Relaxed structures: Mo2WS5Se

In Mo2WS5Se, one W atom in 4 was replaced by Al or V. All runs used one cell of 36 atoms, in which the atoms and the lattice relaxed.

Al substituting for W in Mo2WS5Se (P3m1), 1 in 4, relaxed in PBE+D3(BJ) (GPAW):
{"group": "P3m1", "cell": {"a": 6.396, "c": 17.944}, "sites": [["Al", "1a", 0, 0, 0.6636], ["Mo", "1b", "1/3", "2/3", 0.0066], ["Mo", "1c", "2/3", "1/3", 0.3335], ["Mo", "3d", 0.1667, 0.3333, 0.3334], ["Mo", "3d", 0.3337, 0.1668, 0.0064], ["S", "1a", 0, 0, 0.2472], ["S", "1a", 0, 0, 0.4196], ["S", "1b", "1/3", "2/3", 0.5781], ["S", "1b", "1/3", "2/3", 0.7508], ["S", "1c", "2/3", "1/3", 0.0917], ["S", "3d", 0.1666, 0.3332, 0.0917], ["S", "3d", 0.3316, 0.1658, 0.7498], ["S", "3d", 0.3331, 0.1666, 0.5786], ["S", "3d", 0.5, 0.0001, 0.2472], ["S", "3d", 0.5, 0.0001, 0.4197], ["Se", "1c", "2/3", "1/3", 0.9105], ["Se", "3d", 0.1667, 0.3334, 0.911], ["W", "3d", 0.0004, 0.5002, 0.6645]]}

V substituting for W in Mo2WS5Se (P3m1), 1 in 4, relaxed in PBE+D3(BJ) (GPAW):
{"group": "P3m1", "cell": {"a": 6.358, "c": 17.904}, "sites": [["Mo", "1b", "1/3", "2/3", 0.0058], ["Mo", "1c", "2/3", "1/3", 0.3348], ["Mo", "3d", 0.1667, 0.3334, 0.3349], ["Mo", "3d", 0.3335, 0.1667, 0.0058], ["S", "1a", 0, 0, 0.2481], ["S", "1a", 0, 0, 0.4214], ["S", "1b", "1/3", "2/3", 0.5769], ["S", "1b", "1/3", "2/3", 0.7501], ["S", "1c", "2/3", "1/3", 0.0916], ["S", "3d", 0.0001, 0.5, 0.248], ["S", "3d", 0.1666, 0.3332, 0.0916], ["S", "3d", 0.3272, 0.1636, 0.5785], ["S", "3d", 0.3274, 0.1637, 0.7486], ["S", "3d", 0.5002, 0.0003, 0.4215], ["Se", "1c", "2/3", "1/3", 0.9094], ["Se", "3d", 0.1666, 0.3333, 0.9097], ["V", "1a", 0, 0, 0.6636], ["W", "3d", 0.5003, 0.0006, 0.6635]]}
